Relaxed structures: GaAl3O6

Shear strain was applied to GaAl3O6 between [11-20] and [1-100]. The strain is the decrease of the right angle between them, in hundredths of a radian. Only the atoms relaxed in the strained cells.

GaAl3O6 (R3), +1.5% shear strain between [11-20] and [1-100], relaxed in PBEsol (VASP):
10
Lattice="2.4057 -1.3769 4.3737 0.0209 2.79 4.3737 -2.4266 -1.4131 4.3737" pbc="T T T"
Al -0.005 0.002 1.941
Al 0.005 0.002 4.636
O 0.724 -1.475 5.507
O -1.648 0.09 5.505
O 0.926 1.386 5.5
O -0.98 -1.467 7.656
O 1.744 -0.095 7.652
O -0.764 1.564 7.652
Ga -0.006 -0.005 8.418
Al 0.005 -0.001 11.14

GaAl3O6 (R3), +3% shear strain between [11-20] and [1-100], relaxed in PBEsol (VASP):
10
Lattice="2.3952 -1.3587 4.3737 0.0418 2.79 4.3737 -2.4371 -1.4312 4.3737" pbc="T T T"
Al -0.01 0.005 1.941
Al 0.01 0.004 4.636
O 0.712 -1.469 5.51
O -1.645 0.076 5.506
O 0.937 1.395 5.496
O -0.992 -1.477 7.658
O 1.74 -0.081 7.651
O -0.75 1.559 7.65
Ga -0.013 -0.011 8.418
Al 0.011 -0.002 11.139

GaAl3O6 (R3), +4.5% shear strain between [11-20] and [1-100], relaxed in PBEsol (VASP):
10
Lattice="2.3848 -1.3406 4.3737 0.0628 2.79 4.3737 -2.4476 -1.4493 4.3737" pbc="T T T"
Al -0.015 0.007 1.942
Al 0.015 0.006 4.636
O 0.7 -1.463 5.513
O -1.642 0.063 5.506
O 0.949 1.404 5.492
O -0.736 1.555 7.648
O -1.003 -1.487 7.661
O 1.736 -0.066 7.651
Ga -0.019 -0.017 8.417
Al 0.016 -0.002 11.139
